Orthorhombic W2MoSi6 from first principles

The starting structure is that of WSi2 (I4/mmm), with 1/3 of the W replaced by Mo in one ordered arrangement.

Method
VASP relaxed the cell in PBE, with PBE PAW potentials (Si, Mo_sv, W_sv), a 450 eV cutoff, Gaussian smearing of 0.1 eV. A copy was also relaxed with the machine-learned potential PET-OMat-S.

Computing times, on virtual CPUs of a shared server
Method | k-points | One run
PBE (VASP) | 8×8×8 | 3.2 min on 1 CPU
PET-OMat-S | n/a | under 1 s on 1 CPU
One run is the wall time to compute the 9-atom cell from scratch, at fixed geometry with those k-points, plus any analysis of its bands, orbitals and charges, which differs between methods.

The density of states is a broadened average over interpolated bands, and can be 20% or more from the value at the Fermi level itself.

Structure
{"space_group": "Fmmm (No. 69)", "abc_angstrom": [4.563, 7.869, 13.686], "angles": [90, 90, 90], "sites": [["Si", "16m", 0, 0.1653, 0.3336], ["Si", "8h", 0, 0.1651, 0], ["Mo", "4b", 0, 0, 0.5], ["W", "8i", 0, 0, 0.1664]]}

Properties
Property | PBE | PET-OMat-S
Formation energy (eV/atom) | −0.390 | −0.384
Volume per atom (Å³) | 13.65 | 13.64
Bulk modulus (GPa) | 214 | 211
Density of states at E_F (states/eV per atom) | 0.08 | n/a
Shear modulus (GPa) | 187 | 158
Highest phonon at Γ (cm⁻¹) | 432 | 429

It has no band gap in PBE, and the states at the Fermi level are mainly W d and Mo d.

Stability
At 0 K, PBE finds no imaginary vibration at the zone centre.